Relaxed structures: Mg2Mn2N

In Mg2Mn2N, every Mg atom was replaced by Ca, Zn or Hg. Each began in the structure of Mg2Mn2N, and the atoms and the lattice relaxed within its symmetry.

Mg2Mn2N (P4/mmm), spin-polarized, relaxed in PBE (VASP):
{"group": "P4/mmm", "cell": {"a": 4.354, "c": 3.75}, "sites": [["Mg", "2e", 0, 0.5, 0.5], ["Mn", "1a", 0, 0, 0], ["Mn", "1c", 0.5, 0.5, 0], ["N", "1d", 0.5, 0.5, 0.5]]}

Mg2Mn2N (P4/mmm), spin-polarized, relaxed in TPSS (VASP):
{"group": "P4/mmm", "cell": {"a": 4.317, "c": 3.794}, "sites": [["Mg", "2e", 0, 0.5, 0.5], ["Mn", "1a", 0, 0, 0], ["Mn", "1c", 0.5, 0.5, 0], ["N", "1d", 0.5, 0.5, 0.5]]}

Zn2Mn2N (Cmmm), spin-polarized, unstable to distortion according to a learned potential, relaxed in PBE (VASP):
{"group": "Cmmm", "cell": {"a": 5.653, "b": 6.345, "c": 3.683}, "sites": [["Mn", "2a", 0, 0, 0], ["Mn", "2b", 0, 0.5, 0], ["N", "2c", 0, 0.5, 0.5], ["Zn", "4f", 0.25, 0.25, 0.5]]}

Hg2Mn2N (Cmmm), spin-polarized, unstable to distortion according to a learned potential, relaxed in TPSS (VASP):
{"group": "Cmmm", "cell": {"a": 5.792, "b": 8.369, "c": 3.591}, "sites": [["Hg", "4f", 0.25, 0.25, 0.5], ["Mn", "2a", 0, 0, 0], ["Mn", "2b", 0, 0.5, 0], ["N", "2c", 0, 0.5, 0.5]]}

Hg2Mn2N (Cmmm), held on the lattice of Mg2Mn2N, spin-polarized, relaxed in PBE (VASP):
{"group": "Cmmm", "cell": {"a": 6.152, "b": 6.164, "c": 3.75}, "sites": [["Hg", "4f", 0.25, 0.25, 0.5], ["Mn", "2a", 0, 0, 0], ["Mn", "2b", 0, 0.5, 0], ["N", "2c", 0, 0.5, 0.5]]}
